Relaxed structures: MoCo3Pt4

In MoCo3Pt4, every Co atom was replaced by Rh or Ir. Each began in the structure of MoCo3Pt4, and the atoms and the lattice relaxed within its symmetry.

MoCo3Pt4 (I4/mmm), spin-polarized, relaxed in PBEsol (VASP):
{"group": "I4/mmm", "cell": {"a": 3.772, "c": 15.035}, "sites": [["Co", "2b", 0, 0, 0.5], ["Co", "4e", 0, 0, 0.2529], ["Mo", "2a", 0, 0, 0], ["Pt", "8g", 0, 0.5, 0.1266]]}

MoCo3Pt4 (I4/mmm), spin-polarized, relaxed in r2SCAN-L (VASP):
{"group": "I4/mmm", "cell": {"a": 3.815, "c": 15.402}, "sites": [["Co", "2b", 0, 0, 0.5], ["Co", "4e", 0, 0, 0.2525], ["Mo", "2a", 0, 0, 0], ["Pt", "8g", 0, 0.5, 0.1256]]}

MoCo3Pt4 (I4/mmm), spin-polarized, relaxed in LAK (VASP):
{"group": "I4/mmm", "cell": {"a": 3.866, "c": 15.561}, "sites": [["Co", "2b", 0, 0, 0.5], ["Co", "4e", 0, 0, 0.2523], ["Mo", "2a", 0, 0, 0], ["Pt", "8g", 0, 0.5, 0.1245]]}

MoRh3Pt4 (I4/mmm), relaxed in PBEsol (VASP):
{"group": "I4/mmm", "cell": {"a": 3.857, "c": 15.506}, "sites": [["Mo", "2a", 0, 0, 0], ["Pt", "8g", 0, 0.5, 0.1227], ["Rh", "2b", 0, 0, 0.5], ["Rh", "4e", 0, 0, 0.254]]}

MoRh3Pt4 (I4/mmm), relaxed in LAK (VASP):
{"group": "I4/mmm", "cell": {"a": 3.945, "c": 15.799}, "sites": [["Mo", "2a", 0, 0, 0], ["Pt", "8g", 0, 0.5, 0.1211], ["Rh", "2b", 0, 0, 0.5], ["Rh", "4e", 0, 0, 0.255]]}

MoIr3Pt4 (I4/mmm), relaxed in PBEsol (VASP):
{"group": "I4/mmm", "cell": {"a": 3.871, "c": 15.631}, "sites": [["Ir", "2b", 0, 0, 0.5], ["Ir", "4e", 0, 0, 0.2551], ["Mo", "2a", 0, 0, 0], ["Pt", "8g", 0, 0.5, 0.1227]]}

MoIr3Pt4 (I4/mmm), relaxed in r2SCAN-L (VASP):
{"group": "I4/mmm", "cell": {"a": 3.921, "c": 15.821}, "sites": [["Ir", "2b", 0, 0, 0.5], ["Ir", "4e", 0, 0, 0.2556], ["Mo", "2a", 0, 0, 0], ["Pt", "8g", 0, 0.5, 0.1223]]}

MoIr3Pt4 (I4/mmm), relaxed in LAK (VASP):
{"group": "I4/mmm", "cell": {"a": 3.935, "c": 15.93}, "sites": [["Ir", "2b", 0, 0, 0.5], ["Ir", "4e", 0, 0, 0.2575], ["Mo", "2a", 0, 0, 0], ["Pt", "8g", 0, 0.5, 0.1216]]}

MoIr3Pt4 (I4/mmm), held on the lattice of MoCo3Pt4, relaxed in r2SCAN (VASP):
{"group": "I4/mmm", "cell": {"a": 3.801, "c": 15.37}, "sites": [["Ir", "2b", 0, 0, 0.5], ["Ir", "4e", 0, 0, 0.2544], ["Mo", "2a", 0, 0, 0], ["Pt", "8g", 0, 0.5, 0.1231]]}

MoIr3Pt4 (I4/mmm), held on the lattice of MoCo3Pt4, relaxed in PBEsol (VASP):
{"group": "I4/mmm", "cell": {"a": 3.772, "c": 15.035}, "sites": [["Ir", "2b", 0, 0, 0.5], ["Ir", "4e", 0, 0, 0.2536], ["Mo", "2a", 0, 0, 0], ["Pt", "8g", 0, 0.5, 0.1233]]}

MoIr3Pt4 (I4/mmm), held on the lattice of MoCo3Pt4, relaxed in LAK (VASP):
{"group": "I4/mmm", "cell": {"a": 3.866, "c": 15.561}, "sites": [["Ir", "2b", 0, 0, 0.5], ["Ir", "4e", 0, 0, 0.2558], ["Mo", "2a", 0, 0, 0], ["Pt", "8g", 0, 0.5, 0.1224]]}
